Computed properties of Ca2AgAu (Amm2)

Ca2AgAu was built from Ca2PtAu (Amm2) by replacing Pt by Ag.

How was it computed?
The geometry is from r2SCAN (our DFT code, 500 eV cutoff) under symmetry constraints. Values from PBEsol (our DFT code) follow a separate relaxation.

Computing times, on virtual CPUs of a shared AMD EPYC server
Method | k-points | One run
r2SCAN (our DFT code) | 9×11×11 | 2.2 min on 1 CPU
PBEsol (our DFT code) | 9×11×11 | 67 s on 1 CPU
rSCAN (VASP) | 9×11×11 | not given
MVS (VASP) | 9×11×11 | not given
HSE06 (our DFT code) | 7×9×9 | 96 s on 6 CPUs
HSEsol+SOC (our DFT code) | 7×9×9 | 3.7 min on 16 CPUs
One run is the wall time to compute the 4-atom cell from scratch, at fixed geometry with those k-points, plus any analysis of its bands, orbitals and charges, which differs between methods.

The plasma energy is the unscreened one, from the bands' slopes on the Fermi surface, which was sampled on a fine grid of its own, and not on the k-mesh. It is not the plasmon's energy, which is shifted by transitions between bands. Among metals that have been measured, Drude fits to optical data mostly come within 10% of such values for simple and noble metals. They are up to about 40% lower for transition metals and their compounds, and lower still for strongly correlated ones. The mean over directions is a root mean square. Spin-orbit coupling can matter with Au: in tests on metals with 5d elements, it lowered the plasma energy by 5% typically and 17% at most. The resistivity is only the part that phonons cause in a perfect, ordered crystal, by the Boltzmann equation with harmonic phonons and no thermal expansion. In tests, half of 74 compounds measured 1.1 to 2 times r2SCAN's value, or 1.2 to 2.1 times PBEsol's, in part from their defects. A quarter measured more, carbides often several times as much, and a few about a third less than was computed. Spin-orbit coupling is left out, and can matter with Au: in tests with Ta, W, Re, Ir and Pt, leaving it out put the resistivity 4 to 36% low. The mean over directions is the inverse of the mean conductivity, and is near a polycrystal's value.

Where are the atoms?
The crystal is orthorhombic (Amm2). Its primitive cell in JSON:
{"lattice_angstrom": [[4.6029, 0.0, 0.0], [0.0, 2.0173, 5.574], [0.0, -2.0173, 5.574]], "species": ["Ca", "Ca", "Ag", "Au"], "fractional": [[0.0, 0.9992, 0.9992], [0.5, 0.7178, 0.7178], [0.0, 0.2832, 0.2832], [0.5, 0.4363, 0.4363]]}

What does the calculation predict?
Method | Formation energy (eV/atom) | Volume per atom (Å³) | Resistivity from phonons at 300 K (mean over directions), in μΩ cm | Drude plasma energy (mean over directions), in eV
r2SCAN | −0.583 | 25.88 | 14.44 | 4.75
PBEsol | −0.544 | 25.04 | 13.38 | 4.72

It has no band gap in r2SCAN. It has none in HSE06 or HSEsol+SOC either.

What is known of its stability?
At 0 K, r2SCAN finds no imaginary vibration in a supercell of 192 atoms.